Crystal record: CaInLaGa (F-43m)

CaInLaGa was built from CaMgLaGa (F-43m) by replacing Mg by In.

r2SCAN: meta-GGA DFT (our DFT code), gave the structure
PBEsol: plane-wave DFT (our DFT code), relaxed for itself

Computing times, on virtual CPUs of a shared AMD EPYC server
Method | k-points | One run
r2SCAN (our DFT code) | 8×8×8 | 32 s on 1 CPU
PBEsol (our DFT code) | 8×8×8 | 21 s on 1 CPU
LAK (VASP) | 8×8×8 | not given
OFR2 (VASP) | 8×8×8 | not given
HSE06 (our DFT code) | 7×7×7 | 39 s on 4 CPUs
One run is the wall time to compute the 4-atom cell from scratch, at fixed geometry with those k-points, plus any analysis of its bands, orbitals and charges, which differs between methods.

The plasma energy is the unscreened one, from the bands' slopes on the Fermi surface, which was sampled on a fine grid of its own, and not on the k-mesh. It is not the plasmon's energy, which is shifted by transitions between bands. Among metals that have been measured, Drude fits to optical data mostly come within 10% of such values for simple and noble metals. They are up to about 40% lower for transition metals and their compounds, and lower still for strongly correlated ones. The resistivity is only the part that phonons cause in a perfect, ordered crystal, by the Boltzmann equation with harmonic phonons and no thermal expansion. In tests, half of 74 compounds measured 1.1 to 2 times r2SCAN's value, or 1.2 to 2.1 times PBEsol's, in part from their defects. A quarter measured more, carbides often several times as much, and a few about a third less than was computed.

Formation energy (eV/atom): r2SCAN gives −0.571, PBEsol gives −0.501
Volume per atom (Å³): r2SCAN gives 27.86, PBEsol gives 26.76
Resistivity from phonons at 300 K (mean over directions), in μΩ cm: r2SCAN gives 42.1, PBEsol gives 46.8
Drude plasma energy (mean over directions), in eV: r2SCAN gives 4.73, PBEsol gives 4.60

It has no band gap in r2SCAN, and the states at the Fermi level are mainly La d, In p and Ga p. It has none in HSE06 either.

At 0 K, r2SCAN finds no imaginary vibration in a supercell of 32 atoms.

The crystal is cubic (F-43m). Its primitive cell in extended XYZ format, in Å:
4
Lattice="0 3.8196 3.8196 3.8196 0 3.8196 3.8196 3.8196 0" pbc="T T T"
In 5.729 5.729 5.729
Ca 0 0 0
Ga 1.91 1.91 1.91
La 3.82 3.82 3.82